Relaxed structures: WNi5Al4

Biaxial strain was applied to WNi5Al4 in the (001) plane. Positive strain is tensile. The atoms and the rest of the lattice relaxed, so that the only stress is the imposed one.

WNi5Al4 (P4/mmm), relaxed in HSE06:
{"group": "P4/mmm", "cell": {"a": 2.786, "c": 15.384}, "sites": [["Al", "2g", 0, 0, 0.2085], ["Al", "2g", 0, 0, 0.4029], ["Ni", "1d", 0.5, 0.5, 0.5], ["Ni", "2h", 0.5, 0.5, 0.1143], ["Ni", "2h", 0.5, 0.5, 0.306], ["W", "1a", 0, 0, 0]]}

WNi5Al4 (P4/mmm), -3% biaxial strain in the (001) plane, relaxed in r2SCAN:
{"group": "P4/mmm", "cell": {"a": 2.713, "c": 16.021}, "sites": [["Al", "2g", 0, 0, 0.2095], ["Al", "2g", 0, 0, 0.4029], ["Ni", "1d", 0.5, 0.5, 0.5], ["Ni", "2h", 0.5, 0.5, 0.1126], ["Ni", "2h", 0.5, 0.5, 0.3062], ["W", "1a", 0, 0, 0]]}

WNi5Al4 (P4/mmm), -3% biaxial strain in the (001) plane, relaxed in PBEsol:
{"group": "P4/mmm", "cell": {"a": 2.708, "c": 16.043}, "sites": [["Al", "2g", 0, 0, 0.2089], ["Al", "2g", 0, 0, 0.4027], ["Ni", "1d", 0.5, 0.5, 0.5], ["Ni", "2h", 0.5, 0.5, 0.1116], ["Ni", "2h", 0.5, 0.5, 0.3059], ["W", "1a", 0, 0, 0]]}

WNi5Al4 (P4/mmm), -3% biaxial strain in the (001) plane, relaxed in HSE06:
{"group": "P4/mmm", "cell": {"a": 2.702, "c": 16.122}, "sites": [["Al", "2g", 0, 0, 0.2087], ["Al", "2g", 0, 0, 0.4027], ["Ni", "1d", 0.5, 0.5, 0.5], ["Ni", "2h", 0.5, 0.5, 0.1131], ["Ni", "2h", 0.5, 0.5, 0.306], ["W", "1a", 0, 0, 0]]}

WNi5Al4 (P4/mmm), -1.5% biaxial strain in the (001) plane, relaxed in r2SCAN:
{"group": "P4/mmm", "cell": {"a": 2.755, "c": 15.611}, "sites": [["Al", "2g", 0, 0, 0.2097], ["Al", "2g", 0, 0, 0.4031], ["Ni", "1d", 0.5, 0.5, 0.5], ["Ni", "2h", 0.5, 0.5, 0.1135], ["Ni", "2h", 0.5, 0.5, 0.3063], ["W", "1a", 0, 0, 0]]}

WNi5Al4 (P4/mmm), -1.5% biaxial strain in the (001) plane, relaxed in PBEsol:
{"group": "P4/mmm", "cell": {"a": 2.749, "c": 15.634}, "sites": [["Al", "2g", 0, 0, 0.2091], ["Al", "2g", 0, 0, 0.4029], ["Ni", "1d", 0.5, 0.5, 0.5], ["Ni", "2h", 0.5, 0.5, 0.1125], ["Ni", "2h", 0.5, 0.5, 0.306], ["W", "1a", 0, 0, 0]]}

WNi5Al4 (P4/mmm), -1.5% biaxial strain in the (001) plane, relaxed in HSE06:
{"group": "P4/mmm", "cell": {"a": 2.744, "c": 15.732}, "sites": [["Al", "2g", 0, 0, 0.2082], ["Al", "2g", 0, 0, 0.4026], ["Ni", "1d", 0.5, 0.5, 0.5], ["Ni", "2h", 0.5, 0.5, 0.114], ["Ni", "2h", 0.5, 0.5, 0.3058], ["W", "1a", 0, 0, 0]]}

WNi5Al4 (P4/mmm), +1.5% biaxial strain in the (001) plane, relaxed in r2SCAN:
{"group": "P4/mmm", "cell": {"a": 2.839, "c": 15.011}, "sites": [["Al", "2g", 0, 0, 0.2089], ["Al", "2g", 0, 0, 0.4032], ["Ni", "1d", 0.5, 0.5, 0.5], ["Ni", "2h", 0.5, 0.5, 0.1142], ["Ni", "2h", 0.5, 0.5, 0.3064], ["W", "1a", 0, 0, 0]]}

WNi5Al4 (P4/mmm), +1.5% biaxial strain in the (001) plane, relaxed in PBEsol:
{"group": "P4/mmm", "cell": {"a": 2.833, "c": 15.012}, "sites": [["Al", "2g", 0, 0, 0.2085], ["Al", "2g", 0, 0, 0.403], ["Ni", "1d", 0.5, 0.5, 0.5], ["Ni", "2h", 0.5, 0.5, 0.1133], ["Ni", "2h", 0.5, 0.5, 0.3061], ["W", "1a", 0, 0, 0]]}

WNi5Al4 (P4/mmm), +1.5% biaxial strain in the (001) plane, relaxed in HSE06:
{"group": "P4/mmm", "cell": {"a": 2.828, "c": 15.084}, "sites": [["Al", "2g", 0, 0, 0.2083], ["Al", "2g", 0, 0, 0.4029], ["Ni", "1d", 0.5, 0.5, 0.5], ["Ni", "2h", 0.5, 0.5, 0.1148], ["Ni", "2h", 0.5, 0.5, 0.3062], ["W", "1a", 0, 0, 0]]}

WNi5Al4 (P4/mmm), +3% biaxial strain in the (001) plane, relaxed in r2SCAN:
{"group": "P4/mmm", "cell": {"a": 2.881, "c": 14.684}, "sites": [["Al", "2g", 0, 0, 0.2087], ["Al", "2g", 0, 0, 0.4034], ["Ni", "1d", 0.5, 0.5, 0.5], ["Ni", "2h", 0.5, 0.5, 0.1144], ["Ni", "2h", 0.5, 0.5, 0.3074], ["W", "1a", 0, 0, 0]]}

WNi5Al4 (P4/mmm), +3% biaxial strain in the (001) plane, relaxed in PBEsol:
{"group": "P4/mmm", "cell": {"a": 2.875, "c": 14.685}, "sites": [["Al", "2g", 0, 0, 0.2083], ["Al", "2g", 0, 0, 0.4033], ["Ni", "1d", 0.5, 0.5, 0.5], ["Ni", "2h", 0.5, 0.5, 0.1136], ["Ni", "2h", 0.5, 0.5, 0.307], ["W", "1a", 0, 0, 0]]}

WNi5Al4 (P4/mmm), +3% biaxial strain in the (001) plane, relaxed in HSE06:
{"group": "P4/mmm", "cell": {"a": 2.87, "c": 14.717}, "sites": [["Al", "2g", 0, 0, 0.2083], ["Al", "2g", 0, 0, 0.4032], ["Ni", "1d", 0.5, 0.5, 0.5], ["Ni", "2h", 0.5, 0.5, 0.1151], ["Ni", "2h", 0.5, 0.5, 0.3083], ["W", "1a", 0, 0, 0]]}

WNi5Al4 (P4/mmm), +3% biaxial strain in the (001) plane, other dimensions held, relaxed in r2SCAN:
{"group": "P4/mmm", "cell": {"a": 2.881, "c": 15.285}, "sites": [["Al", "2g", 0, 0, 0.208], ["Al", "2g", 0, 0, 0.4029], ["Ni", "1d", 0.5, 0.5, 0.5], ["Ni", "2h", 0.5, 0.5, 0.1127], ["Ni", "2h", 0.5, 0.5, 0.3059], ["W", "1a", 0, 0, 0]]}

WNi5Al4 (P4/mmm), +3% biaxial strain in the (001) plane, other dimensions held, relaxed in PBEsol:
{"group": "P4/mmm", "cell": {"a": 2.875, "c": 15.296}, "sites": [["Al", "2g", 0, 0, 0.2075], ["Al", "2g", 0, 0, 0.4027], ["Ni", "1d", 0.5, 0.5, 0.5], ["Ni", "2h", 0.5, 0.5, 0.1118], ["Ni", "2h", 0.5, 0.5, 0.3055], ["W", "1a", 0, 0, 0]]}

WNi5Al4 (P4/mmm), +3% biaxial strain in the (001) plane, other dimensions held, relaxed in HSE06:
{"group": "P4/mmm", "cell": {"a": 2.87, "c": 15.386}, "sites": [["Al", "2g", 0, 0, 0.207], ["Al", "2g", 0, 0, 0.4024], ["Ni", "1d", 0.5, 0.5, 0.5], ["Ni", "2h", 0.5, 0.5, 0.1132], ["Ni", "2h", 0.5, 0.5, 0.3056], ["W", "1a", 0, 0, 0]]}
